Relaxed structures from a DFT study of N on O's site in Y3Al5O12 (Ia-3d)

They can include metastable forms and reference structures, such as a clean host or a free molecule. Learned potentials proposed many of the starting structures, and made any amorphous part.

A periodic cell (Al20NO47Y12, charge +3), relaxed in DD-RSH-CAM:
80
Lattice="6.0052 6.0052 -6.0052 6.0052 6.0052 6.0052 6.0052 -6.0052 -6.0052" pbc="T T T"
O 11.636 0.621 -10.254
Al 10.522 -0.064 -9.059
Al 14.987 2.98 -8.977
Al 9.062 2.754 -8.936
O 13.189 2.412 -8.667
O 9.401 1.102 -8.384
Al 12.002 2.985 -7.509
O 8.457 3.372 -7.268
O 7.813 -0.374 -6.549
O 12.603 4.23 -6.414
O 11.498 1.767 -6.303
Al 9.044 -1.488 -5.972
Al 6.008 0.001 -5.98
Y 9.001 1.491 -5.959
Al 9.008 4.515 -6.034
Y 14.977 4.473 -5.975
Al 17.902 5.899 -5.925
O 6.603 1.774 -5.644
O 7.793 5.687 -5.49
O 10.299 -0.34 -5.371
O 13.787 6.364 -5.385
O 8.409 -2.64 -4.785
O 9.584 3.37 -4.814
O 14.355 2.548 -4.749
Y 11.957 3.185 -4.553
Y 6.004 -2.973 -4.5
Al 6.012 2.962 -4.498
O 6.331 -0.618 -4.195
O 11.652 5.413 -4.205
O 8.632 1.17 -3.618
O 15.373 4.758 -3.623
O 9.379 7.204 -3.563
O 4.801 2.384 -3.364
O 7.229 3.574 -3.384
O 13.265 8.468 -3.348
Al 8.985 2.954 -3.051
Y 7.524 5.982 -3.07
Y 10.403 -0.12 -2.994
Al 7.477 -0.014 -3.007
Y 4.514 0.058 -2.96
Al 3.059 3.032 -2.969
Al 10.524 6.005 -2.988
Y 13.511 5.956 -2.968
O 4.737 -2.434 -2.658
O 10.896 2.276 -2.749
O 13.218 3.592 -2.652
O 8.622 -1.218 -2.405
O 9.418 4.741 -2.448
O 2.808 1.286 -2.195
O 5.668 5.386 -1.873
O 6.353 0.609 -1.808
O 11.657 6.574 -1.776
Al 11.941 3.083 -1.568
Y 6.027 2.982 -1.513
Y 11.994 8.981 -1.497
O 8.47 2.594 -1.251
O 3.672 3.426 -1.176
O 9.581 8.639 -1.194
O 12.625 1.715 -0.659
O 7.807 6.346 -0.674
O 4.253 -0.381 -0.576
O 10.175 0.345 -0.526
O 11.397 4.185 -0.362
Y 9.026 4.498 -0.177
Al 6.014 5.947 -0.179
Al 6.035 0.009 -0.01
Al 8.979 1.504 0.037
Al 8.993 7.484 0.001
Y 3.212 1.546 0.129
O 6.594 4.206 0.31
O 5.462 1.788 0.389
O 11.39 10.171 0.404
O 10.19 6.323 0.616
O 9.514 2.724 1.25
Al 6.045 3.025 1.503
O 8.056 5.542 1.981
N 7.088 6.257 2.001
O 4.796 3.579 2.634
Al 7.212 6.757 3.94
O 6.247 5.384 4.281

A periodic cell (Al20NO47Y12, charge +1), relaxed in DD-RSH-CAM:
80
Lattice="6.0052 6.0052 -6.0052 6.0052 6.0052 6.0052 6.0052 -6.0052 -6.0052" pbc="T T T"
O 11.628 0.564 -10.245
Al 10.485 -0.035 -9.052
Al 14.996 3.008 -8.99
Al 9.027 -2.982 -8.788
O 13.228 2.434 -8.654
O 9.359 1.18 -8.46
Al 12.033 3.023 -7.512
O 8.415 3.357 -7.219
O 7.836 -0.353 -6.565
O 6.597 -4.212 -6.362
O 11.381 1.815 -6.426
O 12.659 4.216 -6.354
Y 15.035 4.583 -6.056
Al 6.005 -0.001 -6.005
Y 9.019 1.51 -6.024
Al 9.008 4.505 -6.022
Al 9.048 -1.459 -5.922
O 6.564 1.795 -5.637
O 7.803 5.647 -5.446
O 13.812 6.387 -5.41
O 10.29 -0.315 -5.335
O 8.441 -2.619 -4.76
O 13.866 1.959 -4.789
O 9.571 3.366 -4.803
Y 6.011 -2.998 -4.507
Al 5.967 3.012 -4.516
Y 11.872 3.088 -4.513
N 12.822 0.908 -4.385
O 6.368 -0.579 -4.211
O 11.648 5.439 -4.205
O 8.639 1.22 -3.597
O 15.333 4.714 -3.644
O 9.366 7.218 -3.556
O 4.722 2.45 -3.391
O 7.186 3.583 -3.374
O 13.227 8.432 -3.367
Y 7.498 5.957 -3.052
Al 3.018 -3 -3.005
Y 4.531 -0.014 -2.991
Al 7.503 0.021 -3.007
Y 10.492 0.032 -2.988
Al 8.987 2.998 -3.003
Al 10.505 6.004 -2.989
Y 13.502 6.014 -3.004
O 4.813 -2.405 -2.641
O 10.786 2.395 -2.629
O 13.244 3.571 -2.642
O 8.666 -1.17 -2.401
O 9.392 4.76 -2.45
O 2.724 1.237 -2.276
O 6.373 0.606 -1.79
O 5.594 5.392 -1.82
O 11.651 6.602 -1.788
Y 6.016 3.021 -1.486
Al 12.018 2.987 -1.507
Y 12.042 9.004 -1.499
O 8.397 2.644 -1.209
O 3.634 3.417 -1.125
O 9.507 8.665 -1.097
O 7.801 6.254 -0.801
O 4.247 -0.387 -0.564
O 10.2 0.378 -0.61
O 11.44 4.211 -0.376
Al 6.047 6.045 -0.089
Al 8.93 7.369 -0.097
Al 6.02 0.016 0.004
Al 12.023 0.021 -0.018
Al 9 1.523 0.002
Y 9.016 4.475 -0.004
Y 3.051 1.5 0.067
O 11.423 10.239 0.33
O 5.421 1.803 0.376
O 6.584 4.236 0.384
O 10.187 6.343 0.559
O 9.606 2.649 1.204
Al 6.001 3.019 1.519
O 8.692 4.8 2.466
O 4.786 3.575 2.685
Al 7.614 6.055 3.058
O 6.367 5.471 4.143
